Relaxed structures: Hf3IrAu2Al3

In Hf3IrAu2Al3 at 12 GPa, every Au atom was replaced by Cu, Ag or Hg. Each began in the structure of Hf3IrAu2Al3, and the atoms and the lattice relaxed at 12 GPa within its symmetry.

Hf3IrAu2Al3 (P-62m), at 12 GPa, relaxed in LDA (GPAW):
{"group": "P-62m", "cell": {"a": 6.485, "c": 3.986}, "sites": [["Al", "3g", 0, 0.2411, 0.5], ["Au", "2d", "1/3", "2/3", 0.5], ["Hf", "3f", 0, 0.5878, 0], ["Ir", "1a", 0, 0, 0]]}

Hf3IrAu2Al3 (P-62m), at 12 GPa, relaxed in SCAN+rVV10 (VASP):
{"group": "P-62m", "cell": {"a": 6.507, "c": 3.977}, "sites": [["Al", "3g", 0, 0.2419, 0.5], ["Au", "2d", "1/3", "2/3", 0.5], ["Hf", "3f", 0, 0.5877, 0], ["Ir", "1a", 0, 0, 0]]}

Hf3IrCu2Al3 (P-62m), at 12 GPa, relaxed in r2SCAN (VASP):
{"group": "P-62m", "cell": {"a": 6.326, "c": 3.977}, "sites": [["Al", "3g", 0, 0.2473, 0.5], ["Cu", "2d", "1/3", "2/3", 0.5], ["Hf", "3f", 0, 0.5756, 0], ["Ir", "1a", 0, 0, 0]]}

Hf3IrCu2Al3 (P-62m), at 12 GPa, relaxed in PBEsol (VASP):
{"group": "P-62m", "cell": {"a": 6.305, "c": 3.958}, "sites": [["Al", "3g", 0, 0.2482, 0.5], ["Cu", "2d", "1/3", "2/3", 0.5], ["Hf", "3f", 0, 0.5757, 0], ["Ir", "1a", 0, 0, 0]]}

Hf3IrCu2Al3 (P-62m), at 12 GPa, relaxed in LDA (GPAW):
{"group": "P-62m", "cell": {"a": 6.257, "c": 3.934}, "sites": [["Al", "3g", 0, 0.2488, 0.5], ["Cu", "2d", "1/3", "2/3", 0.5], ["Hf", "3f", 0, 0.5752, 0], ["Ir", "1a", 0, 0, 0]]}

Hf3IrAg2Al3 (P-62m), at 12 GPa, relaxed in r2SCAN (VASP):
{"group": "P-62m", "cell": {"a": 6.496, "c": 4.079}, "sites": [["Ag", "2d", "1/3", "2/3", 0.5], ["Al", "3g", 0, 0.2387, 0.5], ["Hf", "3f", 0, 0.587, 0], ["Ir", "1a", 0, 0, 0]]}

Hf3IrAg2Al3 (P-62m), at 12 GPa, relaxed in PBEsol (VASP):
{"group": "P-62m", "cell": {"a": 6.474, "c": 4.05}, "sites": [["Ag", "2d", "1/3", "2/3", 0.5], ["Al", "3g", 0, 0.2401, 0.5], ["Hf", "3f", 0, 0.5868, 0], ["Ir", "1a", 0, 0, 0]]}

Hf3IrAg2Al3 (P-62m), at 12 GPa, relaxed in LDA (GPAW):
{"group": "P-62m", "cell": {"a": 6.433, "c": 4.021}, "sites": [["Ag", "2d", "1/3", "2/3", 0.5], ["Al", "3g", 0, 0.2406, 0.5], ["Hf", "3f", 0, 0.5867, 0], ["Ir", "1a", 0, 0, 0]]}

Hf3IrHg2Al3 (P-62m), at 12 GPa, relaxed in r2SCAN (VASP):
{"group": "P-62m", "cell": {"a": 6.616, "c": 4.062}, "sites": [["Al", "3g", 0, 0.2353, 0.5], ["Hf", "3f", 0, 0.5943, 0], ["Hg", "2d", "1/3", "2/3", 0.5], ["Ir", "1a", 0, 0, 0]]}

Hf3IrHg2Al3 (P-62m), at 12 GPa, relaxed in PBEsol (VASP):
{"group": "P-62m", "cell": {"a": 6.592, "c": 4.04}, "sites": [["Al", "3g", 0, 0.2364, 0.5], ["Hf", "3f", 0, 0.5942, 0], ["Hg", "2d", "1/3", "2/3", 0.5], ["Ir", "1a", 0, 0, 0]]}

Hf3IrHg2Al3 (P-62m), at 12 GPa, relaxed in LDA (GPAW):
{"group": "P-62m", "cell": {"a": 6.557, "c": 4.01}, "sites": [["Al", "3g", 0, 0.2368, 0.5], ["Hf", "3f", 0, 0.5948, 0], ["Hg", "2d", "1/3", "2/3", 0.5], ["Ir", "1a", 0, 0, 0]]}

Hf3IrHg2Al3 (P-62m), at 12 GPa, relaxed in SCAN+rVV10 (VASP):
{"group": "P-62m", "cell": {"a": 6.579, "c": 4.011}, "sites": [["Al", "3g", 0, 0.2374, 0.5], ["Hf", "3f", 0, 0.5957, 0], ["Hg", "2d", "1/3", "2/3", 0.5], ["Ir", "1a", 0, 0, 0]]}
